Computed properties of Zr2Nb2CN3 (Cmmm)

The starting structure is that of NbN (Fm-3m), with 1/2 of the Nb replaced by Zr and 1/4 of the N replaced by C in one ordered arrangement.

How was it computed?
Structure relaxed by r2SCAN in our DFT code. Relaxed separately: PBEsol (our DFT code), the machine-learned potential PET-OMat-S and MS-B86bl (VASP).

Computing times, on virtual CPUs of a shared AMD EPYC server
Method | k-points | One run
r2SCAN (our DFT code) | 8×8×13 | 72 s on 1 CPU
r2SCAN (GPAW) | 8×8×13 | not given
PBEsol (our DFT code) | 8×8×13 | 45 s on 1 CPU
SCAN (VASP) | 8×8×13 | not given
MS-B86bl (VASP) | 8×8×13 | not given
HSE06 (our DFT code) | 7×7×11 | 57 s on 6 CPUs
PET-OMat-S | n/a | under 1 s on 1 CPU
PBEsol+DMFT (w2dynamics) | 12×8×8 | not given
One run is the wall time to compute the 8-atom cell from scratch, at fixed geometry with those k-points, plus any analysis of its bands, orbitals and charges, which differs between methods. DMFT's k-points and times are for primitive cells, which can have fewer atoms, and one run covers its bands and all the iterations of its loop.

The formation energy's elemental references include diamond-cubic C. MS-B86bl is a meta-GGA “made simple”, meant for molecules on metals. The density of states is a broadened average over interpolated bands, and can be 20% or more from the value at the Fermi level itself.

Where are the atoms?
data_Zr2Nb2CN3
_symmetry_space_group_name_H-M 'Cmmm'
_symmetry_Int_Tables_number 65
_cell_length_a 6.413
_cell_length_b 9.061
_cell_length_c 3.206
_cell_angle_alpha 90
_cell_angle_beta 90
_cell_angle_gamma 90
loop_
_atom_site_label
_atom_site_fract_x
_atom_site_fract_y
_atom_site_fract_z
C1 0 0.5 0
N1 0 0 0
N2 0.25 0.25 0.5
Zr1 0.2497 0 0.5
Nb1 0 0.2658 0

What does the calculation predict?
Property | r2SCAN | PBEsol | PET-OMat-S | MS-B86bl
Formation energy (eV/atom) | −1.373 | −1.352 | −1.220 | −1.134
Volume per atom (Å³) | 11.64 | 11.35 | 11.79 | 11.63
Bulk modulus (GPa) | n/a | 280 | 251 | n/a
Density of states at E_F (states/eV per atom) | 0.33 | 0.37 | n/a | 0.34
Shear modulus (GPa) | n/a | 167 | 139 | n/a
Debye temperature from elasticity (K) | n/a | 683 | 629 | n/a

It has no band gap in r2SCAN, and the states at the Fermi level are mainly Nb d and Zr d. It has none in HSE06 either. Dynamical mean-field theory (PBEsol+DMFT in w2dynamics; U = 3.1 eV and J = 0.48 eV on Nb d; a static U of 6 eV on N p) describes the paramagnet at 600 K. Such results depend on U and J, and some true Mott insulators stay metals. The paramagnet is a Fermi liquid. It has a mass enhancement of 1.1 and no large unscreened d moment.

What is known of its stability?
At 0 K, PBEsol finds an imaginary vibration in a supercell of 128 atoms, which may only come from too few k-points.